Relaxed structures: Ni4N

The crystal structure of Ni4N was changed from P-43m to R-3m or Pm-3m. The composition was held, and the atoms and the lattice relaxed within each structure's symmetry.

Ni4N (P-43m), relaxed in PBE (VASP):
{"group": "P-43m", "cell": {"a": 3.779}, "sites": [["N", "1a", 0, 0, 0], ["Ni", "4e", 0.2681, 0.2681, 0.2681]]}

Ni4N (Pm-3m), spin-polarized, relaxed in PBE (VASP):
{"group": "Pm-3m", "cell": {"a": 3.73}, "sites": [["N", "1b", 0.5, 0.5, 0.5], ["Ni", "1a", 0, 0, 0], ["Ni", "3c", 0, 0.5, 0.5]]}
